Relaxed structures: HfSnS4

The Hf and Sn atoms of HfSnS4 were arranged in different patterns on the sites that they share. All patterns used one cell of 24 atoms with 8 of these sites, and the atoms and the lattice relaxed.

HfSnS4 (Pmma), relaxed in r2SCAN (VASP):
{"group": "Pmma", "cell": {"a": 5.099, "b": 4.951, "c": 11.837}, "sites": [["Hf", "2e", 0.25, 0, 0.3833], ["S", "2e", 0.25, 0, 0.1707], ["S", "2e", 0.25, 0, 0.5923], ["S", "2f", 0.25, 0.5, 0.3367], ["S", "2f", 0.25, 0.5, 0.9117], ["Sn", "2f", 0.25, 0.5, 0.1202]]}

HfSnS4 (Pmma), relaxed in PBE (VASP):
{"group": "Pmma", "cell": {"a": 5.124, "b": 4.923, "c": 12.215}, "sites": [["Hf", "2e", 0.25, 0, 0.386], ["S", "2e", 0.25, 0, 0.1778], ["S", "2e", 0.25, 0, 0.5892], ["S", "2f", 0.25, 0.5, 0.3354], ["S", "2f", 0.25, 0.5, 0.9161], ["Sn", "2f", 0.25, 0.5, 0.1203]]}

HfSnS4 (C2/c), relaxed in PBE (VASP):
{"group": "C2/c", "cell": {"a": 10.107, "b": 10.164, "c": 12.8, "beta": 112.56}, "sites": [["Hf", "8f", 0.1784, 0.132, 0.8765], ["S", "8f", 0.0826, 0.0913, 0.6652], ["S", "8f", 0.0944, 0.3401, 0.1682], ["S", "8f", 0.1712, 0.3721, 0.9142], ["S", "8f", 0.2435, 0.117, 0.4182], ["Sn", "8f", 0.1799, 0.3637, 0.3751]]}

HfSnS4 (I212121), unstable to distortion according to a learned potential, relaxed in PBE (VASP):
{"group": "I2_12_12_1", "cell": {"a": 7.141, "b": 7.156, "c": 23.756}, "sites": [["Hf", "4a", 0.2474, 0, 0.25], ["Hf", "4c", 0, 0.25, 0.3702], ["S", "4c", 0, 0.25, 0.2628], ["S", "4c", 0, 0.25, 0.4771], ["S", "4c", 0, 0.25, 0.7711], ["S", "4c", 0, 0.25, 0.9781], ["S", "8d", 0.1981, 0.4643, 0.1051], ["S", "8d", 0.2118, 0.0478, 0.6467], ["Sn", "4b", 0.25, 0.4967, 0.5], ["Sn", "4c", 0, 0.25, 0.8751]]}
